Relaxed structures: MoPt3Pd3

Films of MoPt3Pd3 with (0001) faces were cut to different thicknesses. Each has the bulk's composition, and bare surfaces. Indices refer to the conventional cell of the ordered crystal (P63/m). The in-plane lattice was held at the bulk's, and all atoms relaxed.

MoPt3Pd3 (P63/m), relaxed in PBEsol (our DFT code):
{"group": "P6_3/m", "cell": {"a": 7.295, "c": 4.481}, "sites": [["Mo", "2c", "1/3", "2/3", 0.25], ["Pd", "6h", 0.0542, 0.2427, 0.25], ["Pt", "6h", 0.0951, 0.4773, 0.75]]}

MoPt3Pd3 (P63/m), relaxed in vdW-DF3-opt2 (Quantum ESPRESSO):
{"group": "P6_3/m", "cell": {"a": 7.348, "c": 4.51}, "sites": [["Mo", "2c", "1/3", "2/3", 0.25], ["Pd", "6h", 0.0548, 0.243, 0.25], ["Pt", "6h", 0.0954, 0.4778, 0.75]]}

MoPt3Pd3 (P63/m), relaxed in r2SCAN+rVV10 (our DFT code):
{"group": "P6_3/m", "cell": {"a": 7.318, "c": 4.489}, "sites": [["Mo", "2c", "1/3", "2/3", 0.25], ["Pd", "6h", 0.0552, 0.2429, 0.25], ["Pt", "6h", 0.0954, 0.4777, 0.75]]}

The (0001) surface of MoPt3Pd3 (P63/m), 4.5 Å film, relaxed in r2SCAN (our DFT code):
14
Lattice="7.3484 0 0 -3.6742 6.3639 0 0 0 15.2408" pbc="T T F"
Pt -1.064 3.013 6.431
Pt 1.596 3.936 6.431
Pt -0.533 5.778 6.431
Pd 5.722 0.324 6.463
Pd 1.094 1.247 6.463
Pd 4.207 4.793 6.463
Mo 3.674 2.121 6.835
Mo 0 4.243 8.406
Pt 4.207 0.586 8.81
Pd -0.533 1.57 8.778
Pt 2.078 2.428 8.81
Pt 4.738 3.35 8.81
Pd 2.581 5.117 8.778
Pd -2.048 6.04 8.778

The (0001) surface of MoPt3Pd3 (P63/m), 4.5 Å film, relaxed in PBEsol (our DFT code):
14
Lattice="7.2953 0 0 -3.6477 6.3179 0 0 0 15.2408" pbc="T T F"
Pd 5.686 0.312 6.476
Pd 1.075 1.238 6.476
Pt -1.055 2.989 6.453
Pt 1.586 3.91 6.453
Pd 4.182 4.769 6.476
Pt -0.531 5.737 6.453
Mo 3.648 2.106 6.806
Mo 0 4.212 8.435
Pt 4.179 0.581 8.788
Pd -0.534 1.549 8.765
Pt 2.061 2.408 8.788
Pt 4.703 3.329 8.788
Pd 2.573 5.08 8.765
Pd -2.039 6.006 8.765

The (0001) surface of MoPt3Pd3 (P63/m), 4.5 Å film, relaxed in vdW-DF3-opt2 (Quantum ESPRESSO):
14
Lattice="7.3479 0 0 -3.6739 6.3634 0 0 0 15.2408" pbc="T T F"
Pt -1.067 3.01 6.434
Pt 1.601 3.935 6.434
Pt -0.534 5.782 6.434
Pd 5.724 0.319 6.465
Pd 1.088 1.246 6.465
Pd 4.209 4.798 6.465
Mo 3.674 2.121 6.819
Mo 0 4.242 8.422
Pt 4.208 0.581 8.806
Pd -0.536 1.565 8.776
Pt 2.073 2.428 8.806
Pt 4.741 3.354 8.806
Pd 2.586 5.117 8.776
Pd -2.051 6.045 8.776

The (0001) surface of MoPt3Pd3 (P63/m), 4.5 Å film, relaxed in r2SCAN+rVV10 (our DFT code):
14
Lattice="7.3169 0 0 -3.6585 6.3366 0 0 0 15.2408" pbc="T T F"
Pt -1.059 3 6.433
Pt 1.59 3.92 6.433
Pt -0.531 5.754 6.433
Pd 5.701 0.319 6.465
Pd 1.084 1.24 6.465
Pd 4.191 4.778 6.465
Mo 3.658 2.112 6.829
Mo 0 4.224 8.412
Pt 4.19 0.583 8.808
Pd -0.532 1.559 8.776
Pt 2.069 2.417 8.808
Pt 4.717 3.337 8.808
Pd 2.574 5.096 8.776
Pd -2.042 6.018 8.776

The (0001) surface of MoPt3Pd3 (P63/m), 6.7 Å film, relaxed in r2SCAN (our DFT code):
21
Lattice="7.3484 0 0 -3.6742 6.3639 0 0 0 17.4816" pbc="T T F"
Pd 5.73 0.341 6.419
Pd 1.104 1.231 6.419
Pd 4.188 4.792 6.419
Pt -1.05 3.057 6.51
Pt 1.552 3.926 6.51
Pt -0.502 5.745 6.51
Mo 3.674 2.121 6.718
Pt 4.245 0.596 8.741
Pd -0.517 1.529 8.741
Pt 2.068 2.39 8.741
Pt 4.71 3.378 8.741
Mo 0 4.243 8.741
Pd 2.608 5.152 8.741
Pd -2.091 6.047 8.741
Mo 3.674 2.121 10.764
Pt -1.05 3.057 10.972
Pt 1.552 3.926 10.972
Pt -0.502 5.745 10.972
Pd 5.73 0.341 11.062
Pd 1.104 1.231 11.062
Pd 4.188 4.792 11.062

The (0001) surface of MoPt3Pd3 (P63/m), 6.7 Å film, relaxed in PBEsol (our DFT code):
21
Lattice="7.2953 0 0 -3.6477 6.3179 0 0 0 17.4816" pbc="T T F"
Pd 5.692 0.329 6.445
Pd 1.087 1.224 6.445
Pd 4.164 4.765 6.445
Pt -1.039 3.025 6.524
Pt 1.548 3.906 6.524
Pt -0.509 5.705 6.524
Mo 3.648 2.106 6.705
Pt 4.207 0.592 8.741
Pd -0.52 1.513 8.741
Pt 2.057 2.378 8.741
Pt 4.679 3.348 8.741
Mo 0 4.212 8.741
Pd 2.597 5.111 8.741
Pd -2.077 6.012 8.741
Mo 3.648 2.106 10.777
Pd 5.692 0.329 11.036
Pd 1.087 1.224 11.036
Pt -1.039 3.025 10.957
Pt 1.548 3.906 10.957
Pd 4.164 4.765 11.036
Pt -0.509 5.705 10.957

The (0001) surface of MoPt3Pd3 (P63/m), 6.7 Å film, relaxed in vdW-DF3-opt2 (Quantum ESPRESSO):
21
Lattice="7.3479 0 0 -3.6739 6.3634 0 0 0 17.4816" pbc="T T F"
Pd 5.732 0.337 6.419
Pd 1.1 1.231 6.419
Pd 4.19 4.796 6.419
Pt -1.049 3.05 6.508
Pt 1.557 3.93 6.508
Pt -0.508 5.747 6.508
Mo 3.674 2.121 6.699
Pt 4.242 0.596 8.741
Pd -0.521 1.527 8.741
Pt 2.069 2.392 8.741
Pt 4.711 3.376 8.741
Mo 0 4.242 8.741
Pd 2.612 5.149 8.741
Pd -2.091 6.051 8.741
Mo 3.674 2.121 10.783
Pt -1.049 3.05 10.973
Pt 1.557 3.93 10.973
Pt -0.508 5.747 10.973
Pd 5.732 0.337 11.063
Pd 1.1 1.231 11.063
Pd 4.19 4.796 11.063

The (0001) surface of MoPt3Pd3 (P63/m), 6.7 Å film, relaxed in r2SCAN+rVV10 (our DFT code):
21
Lattice="7.3169 0 0 -3.6585 6.3366 0 0 0 17.4816" pbc="T T F"
Pd 5.71 0.334 6.426
Pd 1.093 1.224 6.426
Pd 4.172 4.778 6.426
Pt -1.045 3.04 6.513
Pt 1.548 3.911 6.513
Pt -0.503 5.722 6.513
Mo 3.658 2.112 6.714
Pt 4.225 0.593 8.741
Pd -0.517 1.52 8.741
Pt 2.06 2.381 8.741
Pt 4.691 3.362 8.741
Mo 0 4.224 8.741
Pd 2.6 5.129 8.741
Pd -2.084 6.024 8.741
Mo 3.658 2.112 10.767
Pt -1.045 3.04 10.969
Pt 1.548 3.911 10.969
Pt -0.503 5.722 10.969
Pd 5.71 0.334 11.055
Pd 1.093 1.224 11.055
Pd 4.172 4.778 11.055

The (0001) surface of MoPt3Pd3 (P63/m), 9.0 Å film, relaxed in r2SCAN (our DFT code):
28
Lattice="7.3484 0 0 -3.6742 6.3639 0 0 0 19.7223" pbc="T T F"
Pd 5.711 0.342 6.406
Pd 1.115 1.247 6.406
Pd 4.197 4.775 6.406
Pt -1.059 3.051 6.482
Pt 1.562 3.922 6.482
Pt -0.503 5.756 6.482
Mo 3.674 2.121 6.742
Pd -0.502 1.527 8.703
Mo 0 4.243 8.694
Pd 2.602 5.166 8.703
Pd -2.101 6.035 8.703
Pt 4.216 0.609 8.78
Pt 2.094 2.408 8.78
Pt 4.713 3.347 8.78
Pt -1.038 3.017 10.942
Pt 1.581 3.956 10.942
Pt -0.542 5.755 10.942
Pd 5.775 0.329 11.02
Pd 1.072 1.198 11.02
Mo 3.674 2.121 11.028
Pd 4.176 4.836 11.02
Mo 0 4.243 12.98
Pt 4.177 0.608 13.24
Pt 2.112 2.442 13.24
Pt 4.733 3.313 13.24
Pd -0.523 1.589 13.316
Pd 2.559 5.117 13.316
Pd -2.037 6.022 13.316

The (0001) surface of MoPt3Pd3 (P63/m), 9.0 Å film, relaxed in PBEsol (our DFT code):
28
Lattice="7.2953 0 0 -3.6477 6.3179 0 0 0 19.7223" pbc="T T F"
Pd 5.675 0.329 6.441
Pd 1.095 1.239 6.441
Pd 4.173 4.75 6.441
Pt -1.048 3.02 6.505
Pt 1.556 3.9 6.505
Pt -0.508 5.716 6.505
Mo 3.648 2.106 6.735
Pd -0.507 1.513 8.715
Mo 0 4.212 8.711
Pd 2.591 5.122 8.715
Pd -2.084 6.001 8.715
Pt 4.186 0.601 8.782
Pt 2.075 2.392 8.782
Pt 4.682 3.325 8.782
Pt -1.034 2.993 10.94
Pt 1.572 3.926 10.94
Pt -0.538 5.717 10.94
Pd 5.731 0.317 11.007
Pd 1.057 1.196 11.007
Mo 3.648 2.106 11.011
Pd 4.155 4.805 11.007
Mo 0 4.212 12.987
Pt 4.155 0.602 13.217
Pt 2.092 2.418 13.217
Pt 4.696 3.298 13.217
Pd -0.525 1.568 13.281
Pd 2.553 5.079 13.281
Pd -2.028 5.989 13.281

The (0001) surface of MoPt3Pd3 (P63/m), 9.0 Å film, relaxed in vdW-DF3-opt2 (Quantum ESPRESSO):
28
Lattice="7.3479 0 0 -3.6739 6.3634 0 0 0 19.7223" pbc="T T F"
Pd 5.715 0.338 6.407
Pd 1.109 1.246 6.407
Pd 4.198 4.78 6.407
Pt -1.059 3.045 6.48
Pt 1.566 3.924 6.48
Pt -0.507 5.758 6.48
Mo 3.674 2.121 6.722
Pd -0.506 1.527 8.704
Mo 0 4.242 8.699
Pd 2.605 5.162 8.704
Pd -2.098 6.038 8.704
Pt 4.216 0.607 8.777
Pt 2.092 2.409 8.777
Pt 4.714 3.348 8.777
Pt -1.04 3.016 10.945
Pt 1.582 3.955 10.945
Pt -0.542 5.756 10.945
Pd 5.772 0.325 11.018
Pd 1.069 1.202 11.018
Mo 3.674 2.121 11.023
Pd 4.18 4.836 11.018
Mo 0 4.242 13.001
Pt 4.181 0.606 13.242
Pt 2.108 2.439 13.242
Pt 4.733 3.318 13.242
Pd -0.524 1.583 13.315
Pd 2.565 5.118 13.315
Pd -2.041 6.026 13.315

The (0001) surface of MoPt3Pd3 (P63/m), 9.0 Å film, relaxed in r2SCAN+rVV10 (our DFT code):
28
Lattice="7.3169 0 0 -3.6585 6.3366 0 0 0 19.7223" pbc="T T F"
Pd 5.692 0.334 6.416
Pd 1.102 1.24 6.416
Pd 4.181 4.763 6.416
Pt -1.055 3.034 6.489
Pt 1.558 3.906 6.489
Pt -0.503 5.733 6.489
Mo 3.658 2.112 6.741
Pd -0.503 1.518 8.707
Mo 0 4.224 8.701
Pd 2.595 5.142 8.707
Pd -2.092 6.013 8.707
Pt 4.199 0.605 8.782
Pt 2.083 2.397 8.782
Pt 4.693 3.334 8.782
Pt -1.035 3.003 10.941
Pt 1.576 3.939 10.941
Pt -0.541 5.731 10.941
Pd 5.751 0.324 11.015
Pd 1.064 1.194 11.015
Mo 3.658 2.112 11.022
Pd 4.161 4.818 11.015
Mo 0 4.224 12.982
Pt 4.162 0.604 13.233
Pt 2.1 2.43 13.233
Pt 4.713 3.302 13.233
Pd -0.523 1.574 13.306
Pd 2.557 5.097 13.306
Pd -2.034 6.002 13.306

The (0001) surface of MoPt3Pd3 (P63/m), 11.2 Å film, relaxed in r2SCAN (our DFT code):
35
Lattice="7.3484 0 0 -3.6742 6.3639 0 0 0 21.9631" pbc="T T F"
Pd 5.716 0.348 6.404
Pd 1.117 1.24 6.404
Pd 4.189 4.776 6.404
Pt -1.049 3.051 6.481
Pt 1.556 3.93 6.481
Pt -0.507 5.747 6.481
Mo 3.674 2.121 6.736
Pd -0.509 1.531 8.703
Mo 0 4.243 8.713
Pd 2.602 5.158 8.703
Pd -2.094 6.039 8.703
Pt 4.207 0.595 8.761
Pt 2.086 2.423 8.761
Pt 4.73 3.346 8.761
Pd 5.775 0.349 10.982
Pd 1.088 1.188 10.982
Mo 3.674 2.121 10.982
Pt -1.037 3.041 10.982
Pt 1.559 3.945 10.982
Pd 4.159 4.827 10.982
Pt -0.522 5.742 10.982
Pt 4.207 0.595 13.202
Pt 2.086 2.423 13.202
Pt 4.73 3.346 13.202
Pd -0.509 1.531 13.261
Mo 0 4.243 13.25
Pd 2.602 5.158 13.261
Pd -2.094 6.039 13.261
Mo 3.674 2.121 15.227
Pt -1.049 3.051 15.482
Pt 1.556 3.93 15.482
Pt -0.507 5.747 15.482
Pd 5.716 0.348 15.559
Pd 1.117 1.24 15.559
Pd 4.189 4.776 15.559

The (0001) surface of MoPt3Pd3 (P63/m), 11.2 Å film, relaxed in PBEsol (our DFT code):
35
Lattice="7.2953 0 0 -3.6477 6.3179 0 0 0 21.9631" pbc="T T F"
Pd 5.68 0.334 6.444
Pd 1.097 1.232 6.444
Pd 4.166 4.752 6.444
Pt -1.039 3.02 6.507
Pt 1.552 3.909 6.507
Pt -0.513 5.708 6.507
Mo 3.648 2.106 6.736
Pd -0.512 1.517 8.721
Mo 0 4.212 8.723
Pd 2.59 5.116 8.721
Pd -2.078 6.003 8.721
Pt 4.178 0.588 8.769
Pt 2.068 2.406 8.769
Pt 4.697 3.324 8.769
Pd 5.731 0.335 10.982
Pd 1.072 1.187 10.982
Mo 3.648 2.106 10.982
Pt -1.033 3.016 10.982
Pt 1.552 3.916 10.982
Pd 4.14 4.796 10.982
Pt -0.52 5.704 10.982
Pt 4.178 0.588 13.194
Pd -0.512 1.517 13.242
Pt 2.068 2.406 13.194
Pt 4.697 3.324 13.194
Mo 0 4.212 13.24
Pd 2.59 5.116 13.242
Pd -2.078 6.003 13.242
Mo 3.648 2.106 15.227
Pd 5.68 0.334 15.519
Pd 1.097 1.232 15.519
Pt -1.039 3.02 15.456
Pt 1.552 3.909 15.456
Pd 4.166 4.752 15.519
Pt -0.513 5.708 15.456

The (0001) surface of MoPt3Pd3 (P63/m), 11.2 Å film, relaxed in vdW-DF3-opt2 (Quantum ESPRESSO):
35
Lattice="7.3479 0 0 -3.6739 6.3634 0 0 0 21.9631" pbc="T T F"
Pd 5.719 0.342 6.404
Pd 1.111 1.239 6.404
Pd 4.192 4.782 6.404
Pt -1.049 3.045 6.476
Pt 1.561 3.933 6.476
Pt -0.512 5.749 6.476
Mo 3.674 2.121 6.715
Pd -0.513 1.531 8.702
Mo 0 4.242 8.71
Pd 2.604 5.154 8.702
Pd -2.092 6.042 8.702
Pt 4.207 0.594 8.757
Pt 2.084 2.423 8.757
Pt 4.73 3.347 8.757
Pd 5.774 0.343 10.982
Pd 1.084 1.192 10.982
Mo 3.674 2.121 10.982
Pt -1.038 3.04 10.982
Pt 1.56 3.944 10.982
Pd 4.164 4.829 10.982
Pt -0.522 5.743 10.982
Pt 4.207 0.594 13.206
Pt 2.084 2.423 13.206
Pt 4.73 3.347 13.206
Pd -0.513 1.531 13.261
Mo 0 4.242 13.253
Pd 2.604 5.154 13.261
Pd -2.092 6.042 13.261
Mo 3.674 2.121 15.248
Pt -1.049 3.045 15.487
Pt 1.561 3.933 15.487
Pt -0.512 5.749 15.487
Pd 5.719 0.342 15.559
Pd 1.111 1.239 15.559
Pd 4.192 4.782 15.559

The (0001) surface of MoPt3Pd3 (P63/m), 11.2 Å film, relaxed in r2SCAN+rVV10 (our DFT code):
35
Lattice="7.3169 0 0 -3.6585 6.3366 0 0 0 21.9631" pbc="T T F"
Pd 5.697 0.34 6.418
Pd 1.104 1.233 6.418
Pd 4.174 4.764 6.418
Pt -1.045 3.035 6.491
Pt 1.553 3.914 6.491
Pt -0.508 5.724 6.491
Mo 3.658 2.112 6.739
Pd -0.509 1.522 8.711
Mo 0 4.224 8.72
Pd 2.595 5.135 8.711
Pd -2.086 6.016 8.711
Pt 4.19 0.591 8.766
Pt 2.075 2.412 8.766
Pt 4.71 3.333 8.766
Pd 5.751 0.343 10.982
Pd 1.08 1.184 10.982
Mo 3.658 2.112 10.982
Pt -1.034 3.026 10.982
Pt 1.554 3.928 10.982
Pd 4.144 4.809 10.982
Pt -0.521 5.719 10.982
Pt 4.19 0.591 13.197
Pt 2.075 2.412 13.197
Pt 4.71 3.333 13.197
Mo 0 4.224 13.243
Pd -0.509 1.522 13.252
Pd 2.595 5.135 13.252
Pd -2.086 6.016 13.252
Mo 3.658 2.112 15.225
Pd 5.697 0.34 15.545
Pd 1.104 1.233 15.545
Pt -1.045 3.035 15.472
Pt 1.553 3.914 15.472
Pd 4.174 4.764 15.545
Pt -0.508 5.724 15.472
